Relaxed structures: Be2Si2P3Sb

In Be2Si2P3Sb, every P atom was replaced by N or Bi. Each began in the structure of Be2Si2P3Sb, and the atoms and the lattice relaxed within its symmetry.

Be2Si2P3Sb (C2), relaxed in optPBE-vdW (VASP):
{"group": "C2", "cell": {"a": 11.838, "b": 5.326, "c": 5.335, "beta": 116.34}, "sites": [["Be", "4c", 0.134, 0.0134, 0.8602], ["P", "2b", 0, 0.2223, 0.5], ["P", "4c", 0.2497, 0.7405, 0.762], ["Sb", "2a", 0, 0.7686, 0], ["Si", "4c", 0.1308, 0.4721, 0.3982]]}

Be2Si2P3Sb (C2), relaxed in LDA (GPAW):
{"group": "C2", "cell": {"a": 11.613, "b": 5.225, "c": 5.232, "beta": 116.3}, "sites": [["Be", "4c", 0.1339, 0.0131, 0.8612], ["P", "2b", 0, 0.2206, 0.5], ["P", "4c", 0.2496, 0.7408, 0.7637], ["Sb", "2a", 0, 0.769, 0], ["Si", "4c", 0.1308, 0.4727, 0.398]]}

Be2Si2N3Sb (C2), relaxed in PBEsol (VASP):
{"group": "C2", "cell": {"a": 9.02, "b": 4.499, "c": 5.782, "beta": 110.89}, "sites": [["Be", "4c", 0.1008, 0.9841, 0.7032], ["N", "2b", 0, 0.2569, 0.5], ["N", "4c", 0.2061, 0.7612, 0.607], ["Sb", "2a", 0, 0.7587, 0], ["Si", "4c", 0.1382, 0.4682, 0.407]]}

Be2Si2N3Sb (C2), relaxed in optPBE-vdW (VASP):
{"group": "C2", "cell": {"a": 9.151, "b": 4.515, "c": 5.823, "beta": 110.28}, "sites": [["Be", "4c", 0.1005, 0.9831, 0.7015], ["N", "2b", 0, 0.256, 0.5], ["N", "4c", 0.2062, 0.762, 0.6061], ["Sb", "2a", 0, 0.7601, 0], ["Si", "4c", 0.1387, 0.4683, 0.407]]}

Be2Si2Bi3Sb (C2), relaxed in optPBE-vdW (VASP):
{"group": "C2", "cell": {"a": 13.502, "b": 6.03, "c": 6.007, "beta": 116.34}, "sites": [["Be", "4c", 0.1211, 0.0127, 0.3613], ["Bi", "2b", 0, 0.7825, 0.5], ["Bi", "4c", 0.25, 0.2548, 0.7201], ["Sb", "2a", 0, 0.2365, 0], ["Si", "4c", 0.1243, 0.5016, 0.8773]]}

Be2Si2Bi3Sb (C2), relaxed in LDA (GPAW):
{"group": "C2", "cell": {"a": 13.148, "b": 5.876, "c": 5.855, "beta": 116.36}, "sites": [["Be", "4c", 0.1214, 0.0127, 0.3625], ["Bi", "2b", 0, 0.7828, 0.5], ["Bi", "4c", 0.25, 0.2552, 0.7201], ["Sb", "2a", 0, 0.2357, 0], ["Si", "4c", 0.1241, 0.5015, 0.8776]]}
